Relaxed structures: Cs2UO2Cl4

One point defect at a time was put into Cs2UO2Cl4: O vacancy; Cs vacancy; U vacancy. The perfect cell has 36 atoms. In each cell the atoms and the lattice relaxed.

A neutral O vacancy in Cs2UO2Cl4 (C2/m), 36-atom cell, spin-polarized, relaxed in PBEsol:
35
Lattice="-0.9862 7.6414 5.6934 -0.9862 -7.6414 5.6934 11.9643 0 0.0572" pbc="T T T"
Cs 7.586 0 1.919
Cs 9.233 -3.792 3.865
Cs 9.233 3.792 3.865
Cs 3.45 0 4.096
O 3.795 -3.871 4.436
Cl 0.463 -1.904 4.371
O 9.8 0 4.351
Cl 0.463 1.904 4.371
O 3.795 3.871 4.436
Cl 6.391 -5.797 4.595
Cl 6.392 -1.938 4.594
Cl 6.392 1.938 4.594
Cl 6.391 5.797 4.595
Cl 0.473 -5.781 4.687
Cl 0.473 5.781 4.687
U -0.952 0 5.618
U 4.986 -3.877 5.777
U 4.986 3.877 5.777
Cl 9.566 -5.749 6.867
Cl 9.661 -1.965 6.879
Cl 9.661 1.965 6.879
Cl 9.566 5.749 6.867
Cl 3.532 -5.781 6.964
Cl 3.636 -1.897 6.958
O 0.255 0 6.95
Cl 3.636 1.897 6.958
Cl 3.532 5.781 6.964
O 6.175 -3.897 7.122
O 6.175 3.897 7.122
Cs 0.741 -3.626 7.543
Cs 6.678 0 7.491
Cs 0.741 3.626 7.543
Cs 2.424 0 9.63
O 8.587 0 9.773
U 9.747 0 11.178

A neutral Cs vacancy in Cs2UO2Cl4 (C2/m), 36-atom cell, spin-polarized, relaxed in PBEsol:
35
Lattice="-1.1202 7.638 5.7089 -1.1202 -7.638 5.7089 11.9093 0 -0.2313" pbc="T T T"
O 1.105 0 1.347
Cs 9.074 -3.447 3.555
Cs 9.074 3.447 3.555
Cs 3.206 0 3.754
O 9.653 0 4.238
O 3.606 -3.814 4.285
O 3.606 3.814 4.285
Cl 6.248 -5.598 4.377
Cl 6.114 -1.846 4.416
Cl 6.114 1.846 4.416
Cl 6.248 5.598 4.377
Cl 0.398 -5.761 4.531
Cl 0.398 5.761 4.531
Cl 0.302 -1.909 4.567
Cl 0.302 1.909 4.567
U 4.806 -3.783 5.614
U 4.806 3.783 5.614
U -1.072 0 5.798
Cl 9.425 -5.642 6.437
Cl 9.425 5.642 6.437
Cl 9.432 -1.913 6.743
Cl 9.432 1.913 6.743
Cl 3.405 -5.653 6.832
Cl 3.398 -1.882 6.811
Cl 3.398 1.882 6.811
Cl 3.405 5.653 6.832
O 6 -3.705 6.942
O 6 3.705 6.942
O 0.126 0 7.129
Cs 6.487 0 7.424
Cs 0.479 -3.829 7.521
Cs 0.479 3.829 7.521
Cs 2.195 0 9.61
O 8.586 0 9.703
U 9.677 0 11.116
